Relaxed structures: V2B

In V2B, every B atom was replaced by C or P. Each began in the structure of V2B, and the atoms and the lattice relaxed within its symmetry.

V2C (I4/mcm), relaxed in PBEsol (Quantum ESPRESSO):
{"group": "I4/mcm", "cell": {"a": 5.058, "c": 4.504}, "sites": [["C", "4a", 0, 0, 0.25], ["V", "8h", 0.173, 0.327, 0.5]]}

V2P (I4/mcm), relaxed in r2SCAN (VASP):
{"group": "I4/mcm", "cell": {"a": 5.569, "c": 4.807}, "sites": [["P", "4a", 0, 0, 0.25], ["V", "8h", 0.1613, 0.3387, 0.5]]}

V2P (I4/mcm), relaxed in PBEsol (Quantum ESPRESSO):
{"group": "I4/mcm", "cell": {"a": 5.537, "c": 4.777}, "sites": [["P", "4a", 0, 0, 0.25], ["V", "8h", 0.1608, 0.3392, 0.5]]}

V2C (I4/mcm), held on the lattice of V2B, relaxed in r2SCAN (VASP):
{"group": "I4/mcm", "cell": {"a": 5.333, "c": 4.401}, "sites": [["C", "4a", 0, 0, 0.25], ["V", "8h", 0.1745, 0.3255, 0.5]]}

V2C (I4/mcm), held on the lattice of V2B, relaxed in PBEsol (Quantum ESPRESSO):
{"group": "I4/mcm", "cell": {"a": 5.294, "c": 4.38}, "sites": [["C", "4a", 0, 0, 0.25], ["V", "8h", 0.1741, 0.3259, 0.5]]}
